Relaxed structures: Sc2InS

Shear strain was applied to Sc2InS between [0001] and [1-100]. The strain is the decrease of the right angle between them, in hundredths of a radian. Indices refer to the conventional cell of the ordered crystal (R3m). Only the atoms relaxed in the strained cells.

Sc2InS (R3m), relaxed in r2SCAN (VASP):
{"group": "R3m", "cell": {"a": 3.555, "c": 23.101}, "sites": [["In", "3a", 0, 0, 0.5645], ["S", "3a", 0, 0, 0.3966], ["Sc", "3a", 0, 0, 0.7958], ["Sc", "3a", 0, 0, 0.9994]]}

Sc2InS (R3m), relaxed in N12 (VASP):
{"group": "R3m", "cell": {"a": 3.489, "c": 22.924}, "sites": [["In", "3a", 0, 0, 0.5645], ["S", "3a", 0, 0, 0.3967], ["Sc", "3a", 0, 0, 0.0001], ["Sc", "3a", 0, 0, 0.7949]]}

Sc2InS (R3m), +1.12% shear strain between [0001] and [1-100], relaxed in r2SCAN (VASP):
{"group": "Cm", "cell": {"a": 6.158, "b": 3.555, "c": 7.946, "beta": 104.33}, "sites": [["In", "2a", 0.0652, 0.5, 0.6934], ["S", "2a", 0.3963, 0, 0.1897], ["Sc", "2a", 0.0005, 0, 0.9982], ["Sc", "2a", 0.2943, 0.5, 0.3873]]}

Sc2InS (R3m), +1.12% shear strain between [0001] and [1-100], relaxed in PBEsol (VASP):
{"group": "Cm", "cell": {"a": 6.08, "b": 3.51, "c": 7.87, "beta": 104.28}, "sites": [["In", "2a", 0.0651, 0.5, 0.6934], ["S", "2a", 0.3965, 0, 0.1902], ["Sc", "2a", 0.001, 0, 0.9996], ["Sc", "2a", 0.2936, 0.5, 0.3854]]}

Sc2InS (R3m), +1.12% shear strain between [0001] and [1-100], relaxed in N12 (VASP):
{"group": "Cm", "cell": {"a": 6.043, "b": 3.489, "c": 7.881, "beta": 104.17}, "sites": [["In", "2a", 0.065, 0.5, 0.6934], ["S", "2a", 0.3965, 0, 0.1902], ["Sc", "2a", 0.0012, 0, 0.0002], ["Sc", "2a", 0.2935, 0.5, 0.3848]]}

Sc2InS (R3m), +2.25% shear strain between [0001] and [1-100], relaxed in r2SCAN (VASP):
{"group": "Cm", "cell": {"a": 6.159, "b": 3.555, "c": 7.924, "beta": 103.72}, "sites": [["In", "2a", 0.0656, 0.5, 0.6934], ["S", "2a", 0.3961, 0, 0.1897], ["Sc", "2a", 0.0017, 0, 0.9982], ["Sc", "2a", 0.2929, 0.5, 0.3873]]}

Sc2InS (R3m), +2.25% shear strain between [0001] and [1-100], relaxed in PBEsol (VASP):
{"group": "Cm", "cell": {"a": 6.08, "b": 3.51, "c": 7.849, "beta": 103.67}, "sites": [["In", "2a", 0.0654, 0.5, 0.6934], ["S", "2a", 0.3963, 0, 0.1902], ["Sc", "2a", 0.0023, 0, 0.9996], ["Sc", "2a", 0.2922, 0.5, 0.3854]]}

Sc2InS (R3m), +2.25% shear strain between [0001] and [1-100], relaxed in N12 (VASP):
{"group": "Cm", "cell": {"a": 6.043, "b": 3.489, "c": 7.859, "beta": 103.56}, "sites": [["In", "2a", 0.0651, 0.5, 0.6934], ["S", "2a", 0.3964, 0, 0.1902], ["Sc", "2a", 0.0024, 0, 0.0003], ["Sc", "2a", 0.2923, 0.5, 0.3847]]}

Sc2InS (R3m), +3.38% shear strain between [0001] and [1-100], relaxed in r2SCAN (VASP):
{"group": "Cm", "cell": {"a": 6.159, "b": 3.555, "c": 7.902, "beta": 103.11}, "sites": [["In", "2a", 0.0656, 0.5, 0.6934], ["S", "2a", 0.396, 0, 0.1897], ["Sc", "2a", 0.0029, 0, 0.9982], ["Sc", "2a", 0.2916, 0.5, 0.3872]]}

Sc2InS (R3m), +3.38% shear strain between [0001] and [1-100], relaxed in PBEsol (VASP):
{"group": "Cm", "cell": {"a": 6.081, "b": 3.51, "c": 7.827, "beta": 103.06}, "sites": [["In", "2a", 0.0654, 0.5, 0.6934], ["S", "2a", 0.3963, 0, 0.1902], ["Sc", "2a", 0.0037, 0, 0.9997], ["Sc", "2a", 0.2909, 0.5, 0.3853]]}

Sc2InS (R3m), +3.38% shear strain between [0001] and [1-100], relaxed in N12 (VASP):
{"group": "Cm", "cell": {"a": 6.044, "b": 3.489, "c": 7.838, "beta": 102.95}, "sites": [["In", "2a", 0.0649, 0.5, 0.6934], ["S", "2a", 0.3964, 0, 0.1902], ["Sc", "2a", 0.0037, 0, 0.0003], ["Sc", "2a", 0.2912, 0.5, 0.3847]]}
